Relaxed structures: FeCo2Ge

One point defect at a time was put into FeCo2Ge: Ge vacancy; Co-on-Ge antisite. The perfect cell has 32 atoms. Its lattice was held, and the atoms relaxed.

A neutral Ge vacancy in FeCo2Ge (Fm-3m), 32-atom cell, spin-polarized, relaxed in PBEsol (GPAW):
{"group": "Fm-3m", "cell": {"a": 11.332}, "sites": [["Co", "32f", 0.1227, 0.1227, 0.3773], ["Co", "32f", 0.1246, 0.1246, 0.1246], ["Fe", "8c", 0.25, 0.25, 0.25], ["Fe", "24e", 0, 0, 0.2539], ["Ge", "4a", 0, 0, 0], ["Ge", "24d", 0, 0.25, 0.25]]}

A neutral Co-on-Ge antisite in FeCo2Ge (Fm-3m), 32-atom cell, spin-polarized, relaxed in PBEsol (GPAW):
{"group": "Fm-3m", "cell": {"a": 11.332}, "sites": [["Co", "4b", 0, 0, 0.5], ["Co", "32f", 0.1242, 0.1242, 0.1242], ["Co", "32f", 0.1269, 0.1269, 0.3731], ["Fe", "8c", 0.25, 0.25, 0.25], ["Fe", "24e", 0, 0, 0.258], ["Ge", "4a", 0, 0, 0], ["Ge", "24d", 0, 0.25, 0.25]]}
